Computed properties of Sr2Rh4NiP3 (P-4m2)

Sr2Rh4NiP3 was modelled from Sr2Rh4NiSb3 (P-4m2) by replacing Sb by P.

How was it computed?
PBEsol: plane-wave DFT (VASP), gave the structure
MACE-MPA-0: machine-learned potential, relaxed for itself
r2SCAN: meta-GGA DFT (GPAW), at the PBEsol geometry

Computing times, on virtual CPUs of a shared Intel Xeon server
Method | k-points | One run
PBEsol (VASP) | 8×8×3 | not given
r2SCAN (GPAW) | 8×8×3 | 6.2 min on 8 CPUs
MACE-MPA-0 | n/a | under 1 s on 1 CPU
PBEsol+DMFT (w2dynamics) | 8×8×4 | not given
One run is the wall time to compute the 10-atom cell from scratch, at fixed geometry with those k-points, plus any analysis of its bands, orbitals and charges, which differs between methods. DMFT's k-points and times are for primitive cells, which can have fewer atoms, and one run covers its bands and all the iterations of its loop.

The formation energy's elemental references include orthorhombic P. The density of states is a broadened average over interpolated bands, and can be 20% or more from the value at the Fermi level itself. The spins were started parallel, and another order may lie lower.

Where are the atoms?
Tetragonal, P-4m2 (No. 115), with a = 4.121 Å, c = 9.633 Å
Ni 1a (0, 0, 0)
Sr 2g (0, 1/2, 0.242)
Rh 1c (1/2, 1/2, 1/2), 1d (0, 0, 1/2), 2g (1/2, 0, 0.125)
P 1b (1/2, 1/2, 0), 2g (1/2, 0, 0.366)

What is known of its stability?
At 0 K, MACE-MPA-0 finds no imaginary vibration in a supercell of 40 atoms.

What does the calculation predict?
Property | Method and value
Formation energy (eV/atom) | PBEsol gives −0.789, MACE-MPA-0 gives −0.762
Spin moment per atom (μB) | PBEsol gives 0.02, r2SCAN gives 0.08
Volume per atom (Å³) | PBEsol gives 16.36, MACE-MPA-0 gives 17.06
Bulk modulus (GPa) | MACE-MPA-0 gives 130
Density of states at E_F (states/eV per atom) | PBEsol gives 0.75, r2SCAN gives 0.55

It has no band gap in PBEsol, and the states at the Fermi level are mainly Rh d and Ni d. Dynamical mean-field theory (PBEsol+DMFT in w2dynamics; U = 8.5 eV and J = 0.93 eV on Ni d; U = 4.5 eV and J = 0.67 eV on Rh d; a static U of 2 eV on P p) describes the paramagnet at 600 K. Such results depend on U and J, and some true Mott insulators stay metals. The paramagnet is a Fermi liquid. It has a mass enhancement of 1.3 and no large unscreened d moment.